Computed properties of Cs2PdTeSe (Pmc21)

This crystal was derived from Cs2PdTe2 (Pbam) by replacing 50% of the Te by Se in an ordered pattern.

The DFT code relaxed the cell in HSE06, with the DFT code's soft PAW datasets, plane waves to 420 eV, Gaussian smearing of 0.02 eV, and energies, forces and stresses corrected to twice the k-points along each axis by r2SCAN's change. A copy was also relaxed with r2SCAN, r2SCAN+D3(BJ) and the hybrid HISS.

Computing times, on virtual CPUs of a shared AMD EPYC server
Method | k-points | One run
HSE06 | 3×2×5 | 92 s on 2 CPUs
r2SCAN | 4×2×6 | 87 s on 1 CPU
r2SCAN+D3(BJ) | 4×2×6 | 63 s on 1 CPU
HISS | 3×2×5 | 1.8 min on 2 CPUs
One run is the wall time to compute the 10-atom cell from scratch, at fixed geometry with those k-points, plus any analysis of its bands, orbitals and charges, which differs between methods. Semilocal runs correct the energies, forces and stresses of HSE06 and HISS for a coarse k-mesh, and a single run's time leaves them out.

Spin-orbit coupling is left out of the properties listed below, though the crystal holds Te. HISS is a doubly range-separated hybrid on PBE, with exact exchange only at middle range. The HSE06 k-mesh is coarse, which can put its gap about 0.05 eV off.

The crystal is orthorhombic, Pmc21 (No. 26), with a = 3.960 Å, b = 6.938 Å, c = 13.015 Å. Its sites are Pd 2a (0, 0.228, 0.5105); Se 2b (1/2, 0.085, 0.6046); Te 2b (1/2, 0.383, 0.4060); Cs 2a (0, 0.139, 0.8362), 2a (0, 0.345, 0.1427).

At 0 K, PBEsol in a DFT program finds no imaginary vibration at the zone centre.

Property | HSE06 | r2SCAN | r2SCAN+D3(BJ) | HISS
Band gap (eV) | 1.92 | 1.26 | 1.27 | 2.21
Formation energy (eV/atom) | −0.998 | −1.010 | −1.005 | n/a
Volume per atom (Å³) | 35.76 | 35.60 | 34.66 | 35.27
Bulk modulus (GPa) | 23 | 25 | n/a | 25
Harmonic-mean electron mass (m_e) | n/a | 0.747 | 0.746 | 0.684
Harmonic-mean hole mass (m_e) | n/a | 2.00 | 1.89 | n/a
Shear modulus (GPa) | 6 | 7 | n/a | 6
Debye temperature from elasticity (K) | 103 | 117 | n/a | 111

In HSE06 the gap is indirect. The machine-learned potential MACE-MPA-0 has no result, as it relaxes the crystal to another structure.